Relaxed structures: Ni2AuIn

One point defect at a time was put into Ni2AuIn: Ni vacancy; In-on-Au antisite. The perfect cell has 32 atoms. Its lattice was held, and the atoms relaxed.

A neutral Ni vacancy in Ni2AuIn (P4/mmm), 32-atom cell, relaxed in r2SCAN:
{"group": "Immm", "cell": {"a": 8.008, "b": 8.008, "c": 14.334}, "sites": [["Au", "8m", 0.2498, 0.5, 0.1261], ["Au", "8m", 0.25, 0, 0.1223], ["In", "8l", 0, 0.2443, 0.1199], ["In", "8l", 0, 0.2498, 0.3728], ["Ni", "2b", 0, 0.5, 0.5], ["Ni", "2c", 0, 0, 0.5], ["Ni", "2d", 0, 0.5, 0], ["Ni", "4i", 0, 0, 0.2472], ["Ni", "4j", 0, 0.5, 0.2475], ["Ni", "8k", 0.25, 0.25, 0.25], ["Ni", "8n", 0.2416, 0.2445, 0.5]]}

A neutral Ni vacancy in Ni2AuIn (P4/mmm), 32-atom cell, relaxed in PBEsol:
{"group": "Immm", "cell": {"a": 7.969, "b": 7.969, "c": 14.258}, "sites": [["Au", "8m", 0.2496, 0, 0.3738], ["Au", "8m", 0.2499, 0, 0.1223], ["In", "8l", 0, 0.2502, 0.1272], ["In", "8l", 0, 0.256, 0.3803], ["Ni", "2a", 0, 0, 0], ["Ni", "2c", 0, 0, 0.5], ["Ni", "2d", 0, 0.5, 0], ["Ni", "4i", 0, 0, 0.2524], ["Ni", "4j", 0, 0.5, 0.2526], ["Ni", "8k", 0.25, 0.25, 0.25], ["Ni", "8n", 0.2414, 0.2556, 0]]}

A neutral Ni vacancy in Ni2AuIn (P4/mmm), 32-atom cell, relaxed in r2SCAN+rVV10:
{"group": "Immm", "cell": {"a": 7.973, "b": 7.973, "c": 14.269}, "sites": [["Au", "8m", 0.2497, 0.5, 0.1261], ["Au", "8m", 0.2498, 0, 0.1222], ["In", "8l", 0, 0.2442, 0.1198], ["In", "8l", 0, 0.2499, 0.3728], ["Ni", "2b", 0, 0.5, 0.5], ["Ni", "2c", 0, 0, 0.5], ["Ni", "2d", 0, 0.5, 0], ["Ni", "4i", 0, 0, 0.2473], ["Ni", "4j", 0, 0.5, 0.2476], ["Ni", "8k", 0.25, 0.25, 0.25], ["Ni", "8n", 0.2417, 0.2445, 0.5]]}

A neutral In-on-Au antisite in Ni2AuIn (P4/mmm), 32-atom cell, relaxed in r2SCAN:
{"group": "I4/mmm", "cell": {"a": 8.008, "c": 14.334}, "sites": [["Au", "2b", 0, 0, 0.5], ["Au", "4c", 0, 0.5, 0], ["Au", "4d", 0, 0.5, 0.25], ["Au", "4e", 0, 0, 0.2489], ["In", "2a", 0, 0, 0], ["In", "8f", 0.25, 0.25, 0.25], ["In", "8h", 0.2439, 0.2439, 0.5], ["Ni", "16n", 0, 0.2498, 0.1233], ["Ni", "16n", 0, 0.2504, 0.3736]]}

A neutral In-on-Au antisite in Ni2AuIn (P4/mmm), 32-atom cell, relaxed in PBEsol:
{"group": "I4/mmm", "cell": {"a": 7.969, "c": 14.258}, "sites": [["Au", "2b", 0, 0, 0.5], ["Au", "4c", 0, 0.5, 0], ["Au", "4d", 0, 0.5, 0.25], ["Au", "4e", 0, 0, 0.249], ["In", "2a", 0, 0, 0], ["In", "8f", 0.25, 0.25, 0.25], ["In", "8h", 0.2441, 0.2441, 0.5], ["Ni", "16n", 0, 0.25, 0.1235], ["Ni", "16n", 0, 0.2504, 0.3737]]}

A neutral In-on-Au antisite in Ni2AuIn (P4/mmm), 32-atom cell, relaxed in r2SCAN+rVV10:
{"group": "I4/mmm", "cell": {"a": 7.973, "c": 14.269}, "sites": [["Au", "2b", 0, 0, 0.5], ["Au", "4c", 0, 0.5, 0], ["Au", "4d", 0, 0.5, 0.25], ["Au", "4e", 0, 0, 0.249], ["In", "2a", 0, 0, 0], ["In", "8f", 0.25, 0.25, 0.25], ["In", "8h", 0.2441, 0.2441, 0.5], ["Ni", "16n", 0, 0.2498, 0.1234], ["Ni", "16n", 0, 0.2504, 0.3737]]}
